Relaxed structures: TaCo5Al4

In TaCo5Al4, every Co atom was replaced by Ni or Cu. Each began in the structure of TaCo5Al4, and the atoms and the lattice relaxed within its symmetry.

TaCu5Al4 (P4/mmm), relaxed in PBEsol (VASP):
{"group": "P4/mmm", "cell": {"a": 2.957, "c": 15.048}, "sites": [["Al", "2g", 0, 0, 0.2071], ["Al", "2g", 0, 0, 0.4032], ["Cu", "1d", 0.5, 0.5, 0.5], ["Cu", "2h", 0.5, 0.5, 0.1176], ["Cu", "2h", 0.5, 0.5, 0.3075], ["Ta", "1a", 0, 0, 0]]}

TaCu5Al4 (P4/mmm), held on the lattice of TaCo5Al4, relaxed in r2SCAN (VASP):
{"group": "P4/mmm", "cell": {"a": 2.795, "c": 15.041}, "sites": [["Al", "2g", 0, 0, 0.2098], ["Al", "2g", 0, 0, 0.4034], ["Cu", "1d", 0.5, 0.5, 0.5], ["Cu", "2h", 0.5, 0.5, 0.1197], ["Cu", "2h", 0.5, 0.5, 0.3078], ["Ta", "1a", 0, 0, 0]]}

TaCu5Al4 (P4/mmm), held on the lattice of TaCo5Al4, relaxed in PBEsol (VASP):
{"group": "P4/mmm", "cell": {"a": 2.794, "c": 15.018}, "sites": [["Al", "2g", 0, 0, 0.2089], ["Al", "2g", 0, 0, 0.403], ["Cu", "1d", 0.5, 0.5, 0.5], ["Cu", "2h", 0.5, 0.5, 0.1184], ["Cu", "2h", 0.5, 0.5, 0.3072], ["Ta", "1a", 0, 0, 0]]}
